Cu2CdGeSe3S (P1)

This crystal was derived from Cu2ZnGeSe4 (I-4) by replacing Zn by Cd, then replacing 25% of the Se by S in an ordered pattern.

Structure relaxed by r2SCAN in our DFT code. Also run on that structure: G0W0@r2SCAN (VASP). Relaxed separately: PBEsol (our DFT code).

Computing times, on virtual CPUs of a shared AMD EPYC server
Method | k-points | One run
r2SCAN (our DFT code) | 6×6×6 | 2.7 min on 2 CPUs
PBEsol (our DFT code) | 6×6×6 | 2.4 min on 1 CPU
r2SCANh (our DFT code) | 3×3×3 | 3.2 min on 1 CPU
HSE06 (VASP) | 4×4×4 | not given
G0W0@r2SCAN (VASP) | 3×3×3 | not given
One run is the wall time to compute the 8-atom cell from scratch, at fixed geometry with those k-points, plus any analysis of its bands, orbitals and charges, which differs between methods. Semilocal runs correct the energies, forces and stresses of r2SCANh (our DFT code) for a coarse k-mesh, and a single run's time leaves them out.

The G0W0@r2SCAN gap is rough, as its basis and k-mesh aren't fully converged. The formation energy's elemental references include the S8 molecule.

Property | r2SCAN | G0W0@r2SCAN | PBEsol
Band gap (eV) | 0.29 | 0.55 | 0.02
Formation energy (eV/atom) | −0.432 | n/a | −0.334
Volume per atom (Å³) | 22.29 | n/a | 21.83
Bulk modulus (GPa) | n/a | n/a | 68
Shear modulus (GPa) | n/a | n/a | 25

The r2SCAN gap is so narrow that the bands may be crossed or inverted. The hybrid HSE06 in the program VASP disagrees on the band gap, giving 1.03 eV. The hybrid r2SCANh in our DFT code disagrees on the band gap, giving 1.01 eV.

At 0 K, r2SCAN finds no imaginary vibration at the zone centre.

data_Cu2CdGeSe3S
_symmetry_space_group_name_H-M 'P1'
_symmetry_Int_Tables_number 1
_cell_length_a 5.61
_cell_length_b 5.627
_cell_length_c 6.879
_cell_angle_alpha 113.87
_cell_angle_beta 113.52
_cell_angle_gamma 90.46
loop_
_atom_site_label
_atom_site_fract_x
_atom_site_fract_y
_atom_site_fract_z
Cu1 0.0062 0.9779 0.987
Cu2 0.7657 0.2711 0.5134
Cd1 0.4865 0.505 0.9939
Ge1 0.2434 0.7466 0.5024
S1 0.1034 0.6383 0.732
Se1 0.3612 0.3628 0.2657
Se2 0.6338 0.0976 0.7399
Se3 0.8998 0.9007 0.2656